Relaxed structures from a DFT study of interstitial Mo in InAs (F-43m)

They can include metastable forms and reference structures, such as a clean host or a free molecule. Learned potentials proposed many of the starting structures, and made any amorphous part.

A periodic cell (27 As and 27 In atoms), relaxed in HSE06:
54
Lattice="9.1235 0 -9.1235 0 9.1235 -9.1235 9.1235 9.1235 0" pbc="T T T"
In 9.123 9.138 -18.214
In 12.168 12.165 -18.233
In 15.216 15.205 -18.227
As 10.649 10.653 -16.701
As 13.695 13.675 -16.712
As 16.725 16.73 -16.706
In 9.121 6.082 -15.191
In 12.167 9.121 -15.192
In 12.174 15.203 -15.196
As 10.643 7.599 -13.674
As 13.697 10.629 -13.674
As 7.602 10.654 -13.672
As 10.652 13.686 -13.669
As 16.726 13.674 -13.678
As 13.686 16.731 -13.678
In 12.167 6.083 -12.153
In 3.032 9.121 -12.154
In 9.12 9.125 -12.158
In 12.17 12.159 -12.154
In 15.203 15.201 -12.164
In 9.127 15.204 -12.149
As 10.646 4.555 -10.636
As 7.599 7.597 -10.644
As 13.692 7.593 -10.631
As 4.556 10.64 -10.637
As 10.645 10.637 -10.637
As 16.725 10.643 -10.63
As 7.599 13.679 -10.632
As 13.682 13.686 -10.636
As 10.632 16.733 -10.624
In 6.081 3.048 -9.115
In 9.122 6.083 -9.121
In 6.073 9.111 -9.123
In 12.169 9.119 -9.116
In 9.12 12.153 -9.117
In 12.154 15.203 -9.117
As 7.601 4.565 -7.595
As 4.553 7.598 -7.596
As 10.65 7.59 -7.6
As 7.602 10.622 -7.602
As 13.68 10.647 -7.598
As 10.631 13.68 -7.596
In 6.08 0.016 -6.068
In 9.124 3.057 -6.066
In 6.074 6.082 -6.081
In 9.124 9.103 -6.079
In 6.092 12.146 -6.075
In 12.156 12.165 -6.078
As 4.556 4.56 -4.56
As 7.601 7.587 -4.557
As 10.637 10.635 -4.563
In 0.003 3.034 -3.031
In 6.072 3.046 -3.032
In 6.096 9.111 -3.027

A periodic cell (27 As and 27 In atoms), relaxed in DD-RSH-CAM:
54
Lattice="9.1235 0 -9.1235 0 9.1235 -9.1235 9.1235 9.1235 0" pbc="T T T"
In 9.117 9.138 -18.2
In 12.168 12.167 -18.234
In 15.221 15.22 -18.237
As 10.645 10.658 -16.697
As 13.704 13.68 -16.724
As 16.712 16.74 -16.688
In 9.126 6.085 -15.19
In 12.168 9.125 -15.191
In 12.18 15.203 -15.211
As 10.647 7.606 -13.675
As 13.699 10.634 -13.674
As 7.602 10.653 -13.672
As 10.656 13.705 -13.666
As 16.738 13.665 -13.684
As 13.67 16.721 -13.661
In 12.168 6.092 -12.15
In 9.122 9.128 -12.161
In 12.179 12.162 -12.169
In 15.215 15.192 -12.172
In 9.121 15.216 -12.149
As 10.648 4.557 -10.636
As 7.6 7.595 -10.649
As 13.696 7.607 -10.636
As 4.556 10.644 -10.64
As 10.652 10.643 -10.649
As 16.724 10.646 -10.618
As 7.597 13.682 -10.643
As 13.675 13.697 -10.644
As 10.631 16.734 -10.625
In 6.074 3.056 -9.117
In 9.125 6.082 -9.122
In 6.08 9.12 -9.131
In 12.175 9.13 -9.12
In 9.125 12.165 -9.131
In 12.147 15.206 -9.118
As 7.606 4.565 -7.603
As 4.56 7.604 -7.601
As 10.655 7.595 -7.606
As 7.608 10.636 -7.616
As 13.687 10.646 -7.598
As 10.633 13.676 -7.596
In 3.038 3.044 -6.08
In 9.12 3.067 -6.057
In 6.075 6.078 -6.085
In 9.125 9.116 -6.092
In 6.097 12.148 -6.086
In 6.064 0.014 -6.05
As 4.549 4.57 -4.558
As 7.602 7.595 -4.57
As 10.636 10.639 -4.568
In 0.007 3.029 -3.025
In 6.07 3.049 -3.039
In 6.104 9.119 -3.028
In 12.144 9.126 -3.026
